Trigonal Ti2NiPtIn2 from first principles

This crystal was modelled from TiPtAl (P63/mmc) by replacing Al by In, then making a 2 + 2 superlattice of Pt and Ni (0001) planes.

We optimised the atoms and lattice with plane-wave r2SCAN in VASP, keeping the symmetry. For comparison we relaxed it with PBEsol (VASP) and the machine-learned potential MACE-MPA-0.

Computing times, on virtual CPUs of a shared Intel Xeon server
Method | k-points | One run
r2SCAN (VASP) | 8×8×3 | not given
r2SCAN (GPAW) | 8×8×3 | 18 min on 8 CPUs
PBEsol (VASP) | 8×8×3 | not given
rMS-RPBEl (VASP) | 8×8×3 | not given
MACE-MPA-0 | n/a | under 1 s on 1 CPU
PBEsol+DMFT (w2dynamics) | 8×8×4 | not given
One run is the wall time to compute the 12-atom cell from scratch, at fixed geometry with those k-points, plus any analysis of its bands, orbitals and charges, which differs between methods. DMFT's k-points and times are for primitive cells, which can have fewer atoms, and one run covers its bands and all the iterations of its loop.

The properties listed below are for a state with no moment on Ni. The density of states is a broadened average over interpolated bands, and can be 20% or more from the value at the Fermi level itself.

The crystal is trigonal (P-3m1). Its primitive cell in fractional coordinates:
a, b, c = 4.564, 4.564, 11.032 Å; α, β, γ = 90°, 90°, 120°
In 0.3333 0.6667 0.3697
In 0.3333 0.6667 0.8804
In 0.6667 0.3333 0.1303
In 0.6667 0.3333 0.6196
Ti 0 0 0.0017
Ti 0 0 0.4983
Ti 0 0 0.25
Ti 0 0 0.75
Ni 0.3333 0.6667 0.1271
Ni 0.6667 0.3333 0.3729
Pt 0.3333 0.6667 0.6234
Pt 0.6667 0.3333 0.8766

At 0 K, MACE-MPA-0 finds it unstable, with imaginary vibration in a supercell of 48 atoms (down to 31i cm⁻¹).

Property | r2SCAN | PBEsol | MACE-MPA-0
Formation energy (eV/atom) | −0.454 | −0.430 | −0.379
Volume per atom (Å³) | 16.59 | 16.19 | 16.70
Bulk modulus (GPa) | n/a | n/a | 120
Density of states within 0.4 eV of E_F (states/eV per atom) | 0.70 | 0.74 | n/a

It has no band gap in r2SCAN. Dynamical mean-field theory (PBEsol+DMFT in w2dynamics; U = 8.5 eV and J = 0.93 eV on Ni d; U = 3.7 eV and J = 0.57 eV on Ti d) describes the paramagnet at 600 K. Such results depend on U and J. The paramagnet is a Fermi liquid. It has a mass enhancement of 1.2 and no large unscreened d moment.